Crystal record: Cs2HfBr3I3 (R3m)

This crystal was built from Cs2ZrBr3I3 (R3m; itself made from Cs2HfI6 by substitution) by replacing Zr by Hf.

VASP relaxed the cell in r2SCAN, with PBE PAW potentials (Br, I, Cs_sv, Hf_pv), a 450 eV cutoff, Gaussian smearing of 0.02 eV. That geometry also served for the hybrid HSE06@PBE (GPAW). A copy was also relaxed with PBEsol (Quantum ESPRESSO) and the machine-learned potential SevenNet-l3i5.

Computing times, on virtual CPUs of a shared Intel Xeon server
Method | k-points | One run
r2SCAN (VASP) | 4×4×4 | not given
r2SCAN (GPAW) | 4×4×4 | 4.8 min on 8 CPUs
PBEsol (Quantum ESPRESSO) | 4×4×4 | not given
TPSS (VASP) | 4×4×4 | not given
HSE06@PBE (GPAW) | 2×2×2 | 89 s on 2 CPUs
SevenNet-l3i5 | n/a | under 1 s on 1 CPU
One run is the wall time to compute the 9-atom cell from scratch, at fixed geometry with those k-points, plus any analysis of its bands, orbitals and charges, which differs between methods.

Spin-orbit coupling is left out of the properties listed below, though the crystal holds I. The formation energy's elemental references include the Br2 molecule and the I2 molecule.

The crystal is trigonal (R3m). Its primitive cell in extended XYZ format, in Å:
9
Lattice="0 4.7046 -6.5388 4.0743 -2.3523 -6.5388 -4.0743 -2.3523 -6.5388" pbc="T T T"
Br 2.214 -1.278 -8.092
Br 0 2.557 -8.092
Br -2.214 -1.278 -8.092
Hf 0 0 -0.1
I 0 -2.398 -11.474
I -2.077 1.199 -11.474
I 2.077 1.199 -11.474
Cs 0 0 -14.718
Cs 0 0 -4.948

Hf has 3 Br at 2.59 and 3 I at 2.87 Å.

Band gap (eV): r2SCAN gives 2.78, HSE06@PBE gives 3.58, PBEsol gives 2.33
Formation energy (eV/atom): r2SCAN gives −1.832, PBEsol gives −1.664, SevenNet-l3i5 gives −1.591
Volume per atom (Å³): r2SCAN gives 41.78, PBEsol gives 39.38, SevenNet-l3i5 gives 43.82
Bulk modulus (GPa): SevenNet-l3i5 gives 7
Harmonic-mean hole mass (m_e): r2SCAN gives 0.82

In r2SCAN the gap is nearly direct; the valence edge is mainly I p; the conduction edge is mainly Hf d.

At 0 K, SevenNet-l3i5 finds no imaginary vibration in a supercell of 72 atoms.